Relaxed structures: Si3N4

Biaxial strain was applied to Si3N4 in the (11-20) plane. Positive strain is tensile. The atoms and the rest of the lattice relaxed, so that the only stress is the imposed one.

Si3N4 (P63/m), +1% biaxial strain in the (11-20) plane, relaxed in PBEsol (VASP):
{"group": "P2_1/m", "cell": {"a": 7.57, "b": 2.94, "c": 7.67, "beta": 119.57}, "sites": [["N", "2e", 0.0298, 0.75, 0.7009], ["N", "2e", 0.3018, 0.75, 0.3335], ["N", "2e", 0.3278, 0.25, 0.0308], ["N", "2e", 0.334, 0.25, 0.6683], ["Si", "2e", 0.1735, 0.25, 0.7699], ["Si", "2e", 0.2342, 0.25, 0.4095], ["Si", "2e", 0.4047, 0.75, 0.174]]}

Si3N4 (P63/m), +2% biaxial strain in the (11-20) plane, relaxed in PBEsol (VASP):
{"group": "P2_1/m", "cell": {"a": 7.514, "b": 2.969, "c": 7.713, "beta": 119.13}, "sites": [["N", "2e", 0.0301, 0.75, 0.7024], ["N", "2e", 0.3031, 0.75, 0.3368], ["N", "2e", 0.3257, 0.25, 0.0321], ["N", "2e", 0.3345, 0.25, 0.6698], ["Si", "2e", 0.1731, 0.25, 0.7723], ["Si", "2e", 0.2358, 0.25, 0.4125], ["Si", "2e", 0.403, 0.75, 0.1743]]}

Si3N4 (P63/m), +3% biaxial strain in the (11-20) plane, relaxed in PBEsol (VASP):
{"group": "P2_1/m", "cell": {"a": 7.458, "b": 2.998, "c": 7.756, "beta": 118.7}, "sites": [["N", "2e", 0.0303, 0.75, 0.7041], ["N", "2e", 0.3043, 0.75, 0.3401], ["N", "2e", 0.3237, 0.25, 0.0334], ["N", "2e", 0.3348, 0.25, 0.6712], ["Si", "2e", 0.1727, 0.25, 0.7747], ["Si", "2e", 0.2372, 0.25, 0.4153], ["Si", "2e", 0.4015, 0.75, 0.1747]]}

Si3N4 (P63/m), +3% biaxial strain in the (11-20) plane, other dimensions held, relaxed in PBEsol (VASP):
{"group": "P2_1/m", "cell": {"a": 7.627, "b": 2.998, "c": 7.799, "beta": 119.27}, "sites": [["N", "2e", 0.035, 0.25, 0.3357], ["N", "2e", 0.2936, 0.25, 0.9664], ["N", "2e", 0.3287, 0.75, 0.2964], ["N", "2e", 0.3347, 0.75, 0.6689], ["Si", "2e", 0.1782, 0.75, 0.4109], ["Si", "2e", 0.2273, 0.75, 0.8238], ["Si", "2e", 0.402, 0.25, 0.2265]]}
